Trigonal Ag2Ga2S3Se from first principles

This crystal was built from In2Ga2S3Se (R3m; itself made from GaS by substitution) by replacing In by Ag.

Method
Our DFT code relaxed the cell in r2SCAN+D3(BJ), with our DFT code's soft PAW datasets, plane waves to 500 eV, Gaussian smearing of 0.1 eV. A copy was also relaxed with rVV10 (our DFT code) and BEEF-vdW (VASP).

Computing times, on virtual CPUs of a shared AMD EPYC server
Method | k-points | One run
r2SCAN+D3(BJ) (our DFT code) | 11×11×11 | 3.1 min on 2 CPUs
r2SCAN+D3(BJ) (VASP) | 11×11×11 | not given
rVV10 (our DFT code) | 11×11×11 | 3.8 min on 1 CPU
BEEF-vdW (VASP) | 11×11×11 | not given
r2SCAN+rVV10 (VASP) | 11×11×11 | not given
HSE06+D3(BJ) (our DFT code) | 6×6×6 | 2 min on 6 CPUs
One run is the wall time to compute the 8-atom cell from scratch, at fixed geometry with those k-points, plus any analysis of its bands, orbitals and charges, which differs between methods.

A machine-learned potential finds that this structure, once disturbed, distorts and gains at least 134 meV per atom. The formation energy's elemental references include the S8 molecule. BEEF-vdW is a GGA with nonlocal correlation for dispersion forces, fitted with surface chemistry in mind. The density of states is a broadened average over interpolated bands, and can be 20% or more from the value at the Fermi level itself.

Structure
The crystal is trigonal, R3m (No. 160, hexagonal axes), with a = 3.854 Å, c = 43.940 Å. Its sites are S 3a (0, 0, 0.6199), 3a (0, 0, 0.3820), 3a (0, 0, 0.1165); Ga 3a (0, 0, 0.5257), 3a (0, 0, 0.4703); Se 3a (0, 0, 0.8836); Ag 3a (0, 0, 0.9687), 3a (0, 0, 0.0335).

Properties
Property | r2SCAN+D3(BJ) | rVV10 | BEEF-vdW
Formation energy (eV/atom) | −0.190 | −0.171 | −0.140
Volume per atom (Å³) | 23.55 | 24.59 | 26.23
Density of states at E_F (states/eV per atom) | 0.36 | 0.43 | 0.46

It has no band gap in r2SCAN+D3(BJ), and the states at the Fermi level are mainly S p and Ag d.